Relaxed structures: CaIn2S3O

In CaIn2S3O, every In atom was replaced by Y or Sb. Each began in the structure of CaIn2S3O, and the atoms and the lattice relaxed within its symmetry.

CaIn2S3O (Cm), relaxed in r2SCAN (our DFT code):
{"group": "Cm", "cell": {"a": 13.14, "b": 3.779, "c": 6.218, "beta": 105.82}, "sites": [["Ca", "2a", 0.012, 0, 0.0691], ["In", "2a", 0.2354, 0, 0.709], ["In", "2a", 0.2486, 0.5, 0.2482], ["O", "2a", 0.1643, 0, 0.3449], ["S", "2a", 0.1202, 0.5, 0.8548], ["S", "2a", 0.3542, 0.5, 0.6431], ["S", "2a", 0.3652, 0, 0.1309]]}

CaIn2S3O (Cm), relaxed in LDA (GPAW):
{"group": "Cm", "cell": {"a": 12.863, "b": 3.717, "c": 6.128, "beta": 105.67}, "sites": [["Ca", "2a", 0.0119, 0, 0.069], ["In", "2a", 0.236, 0, 0.711], ["In", "2a", 0.2479, 0.5, 0.2481], ["O", "2a", 0.1638, 0, 0.3454], ["S", "2a", 0.1183, 0.5, 0.8524], ["S", "2a", 0.3566, 0.5, 0.6434], ["S", "2a", 0.3655, 0, 0.1307]]}

CaIn2S3O (Cm), relaxed in vdW-DF2 (VASP):
{"group": "Cm", "cell": {"a": 13.397, "b": 3.923, "c": 6.435, "beta": 106.62}, "sites": [["Ca", "2a", 0.0124, 0, 0.0696], ["In", "2a", 0.2338, 0, 0.7051], ["In", "2a", 0.2508, 0.5, 0.247], ["O", "2a", 0.1625, 0, 0.3437], ["S", "2a", 0.1179, 0.5, 0.8583], ["S", "2a", 0.3534, 0.5, 0.644], ["S", "2a", 0.3692, 0, 0.1323]]}

CaY2S3O (Cm), relaxed in PBEsol (our DFT code):
{"group": "Cm", "cell": {"a": 13.056, "b": 3.819, "c": 6.508, "beta": 106.85}, "sites": [["Ca", "2a", 0.0091, 0, 0.0525], ["O", "2a", 0.1717, 0, 0.3408], ["S", "2a", 0.1125, 0.5, 0.8573], ["S", "2a", 0.3571, 0.5, 0.6612], ["S", "2a", 0.3727, 0, 0.1313], ["Y", "2a", 0.2239, 0, 0.7002], ["Y", "2a", 0.253, 0.5, 0.2566]]}

CaY2S3O (Cm), relaxed in LDA (GPAW):
{"group": "Cm", "cell": {"a": 12.901, "b": 3.781, "c": 6.444, "beta": 106.98}, "sites": [["Ca", "2a", 0.0094, 0, 0.0537], ["O", "2a", 0.1721, 0, 0.3406], ["S", "2a", 0.1115, 0.5, 0.8556], ["S", "2a", 0.3579, 0.5, 0.6617], ["S", "2a", 0.373, 0, 0.132], ["Y", "2a", 0.2234, 0, 0.6997], ["Y", "2a", 0.2528, 0.5, 0.2566]]}

CaY2S3O (Cm), relaxed in vdW-DF2 (VASP):
{"group": "Cm", "cell": {"a": 13.393, "b": 3.936, "c": 6.706, "beta": 107.33}, "sites": [["Ca", "2a", 0.0093, 0, 0.051], ["O", "2a", 0.1706, 0, 0.3388], ["S", "2a", 0.1136, 0.5, 0.8582], ["S", "2a", 0.3541, 0.5, 0.662], ["S", "2a", 0.3755, 0, 0.138], ["Y", "2a", 0.2213, 0, 0.6951], ["Y", "2a", 0.2556, 0.5, 0.2569]]}

CaY2S3O (Cm), relaxed in HSE06 (our DFT code):
{"group": "Cm", "cell": {"a": 13.206, "b": 3.855, "c": 6.568, "beta": 106.9}, "sites": [["Ca", "2a", 0.009, 0, 0.0514], ["O", "2a", 0.1722, 0, 0.3413], ["S", "2a", 0.1141, 0.5, 0.859], ["S", "2a", 0.3551, 0.5, 0.6609], ["S", "2a", 0.3724, 0, 0.1316], ["Y", "2a", 0.2236, 0, 0.6986], ["Y", "2a", 0.2536, 0.5, 0.2573]]}

CaSb2S3O (Cm), unstable to distortion according to a learned potential, relaxed in r2SCAN (our DFT code):
{"group": "Cm", "cell": {"a": 12.337, "b": 3.848, "c": 8.573, "beta": 119.75}, "sites": [["Ca", "2a", 0.4988, 0.5, 0.9618], ["O", "2a", 0.318, 0.5, 0.6855], ["S", "2a", 0.0686, 0.5, 0.777], ["S", "2a", 0.1925, 0, 0.3287], ["S", "2a", 0.3708, 0, 0.0379], ["Sb", "2a", 0.2075, 0, 0.7333], ["Sb", "2a", 0.3438, 0.5, 0.4759]]}

CaSb2S3O (Cm), unstable to distortion according to a learned potential, relaxed in vdW-DF2 (VASP) (doubtful: it relaxed to a cell whose proportions differ from the given one's by over 8%):
{"group": "Cm", "cell": {"a": 13.027, "b": 3.959, "c": 8.228, "beta": 117.26}, "sites": [["Ca", "2a", 0.4899, 0.5, 0.9575], ["O", "2a", 0.3244, 0.5, 0.6819], ["S", "2a", 0.077, 0.5, 0.7864], ["S", "2a", 0.1846, 0, 0.3158], ["S", "2a", 0.3784, 0, 0.0641], ["Sb", "2a", 0.2146, 0, 0.7524], ["Sb", "2a", 0.3312, 0.5, 0.442]]}

CaSb2S3O (Cm), held on the lattice of CaIn2S3O, relaxed in r2SCAN (our DFT code):
{"group": "Cm", "cell": {"a": 13.141, "b": 3.778, "c": 6.219, "beta": 105.83}, "sites": [["Ca", "2a", 0.0127, 0, 0.07], ["O", "2a", 0.1659, 0, 0.3493], ["S", "2a", 0.0991, 0.5, 0.8473], ["S", "2a", 0.3642, 0.5, 0.6567], ["S", "2a", 0.3769, 0, 0.1547], ["Sb", "2a", 0.2341, 0, 0.6943], ["Sb", "2a", 0.2471, 0.5, 0.2277]]}

CaSb2S3O (Cm), held on the lattice of CaIn2S3O, relaxed in PBEsol (our DFT code):
{"group": "Cm", "cell": {"a": 13.027, "b": 3.756, "c": 6.188, "beta": 105.62}, "sites": [["Ca", "2a", 0.0127, 0, 0.0687], ["O", "2a", 0.1651, 0, 0.3461], ["S", "2a", 0.0993, 0.5, 0.8424], ["S", "2a", 0.3672, 0.5, 0.6556], ["S", "2a", 0.3748, 0, 0.1453], ["Sb", "2a", 0.2358, 0, 0.7063], ["Sb", "2a", 0.2451, 0.5, 0.2355]]}

CaSb2S3O (Cm), held on the lattice of CaIn2S3O, relaxed in vdW-DF2 (VASP):
{"group": "Cm", "cell": {"a": 13.397, "b": 3.924, "c": 6.435, "beta": 106.62}, "sites": [["Ca", "2a", 0.0132, 0, 0.0653], ["O", "2a", 0.1649, 0, 0.3442], ["S", "2a", 0.0973, 0.5, 0.851], ["S", "2a", 0.3603, 0.5, 0.6616], ["S", "2a", 0.3835, 0, 0.164], ["Sb", "2a", 0.2284, 0, 0.6868], ["Sb", "2a", 0.2524, 0.5, 0.227]]}

CaSb2S3O (Cm), held on the lattice of CaIn2S3O, relaxed in HSE06 (our DFT code):
{"group": "Cm", "cell": {"a": 13.162, "b": 3.777, "c": 6.209, "beta": 105.85}, "sites": [["Ca", "2a", 0.012, 0, 0.0746], ["O", "2a", 0.1668, 0, 0.3486], ["S", "2a", 0.1004, 0.5, 0.8553], ["S", "2a", 0.3647, 0.5, 0.6596], ["S", "2a", 0.3743, 0, 0.1499], ["Sb", "2a", 0.2365, 0, 0.6905], ["Sb", "2a", 0.2453, 0.5, 0.2214]]}
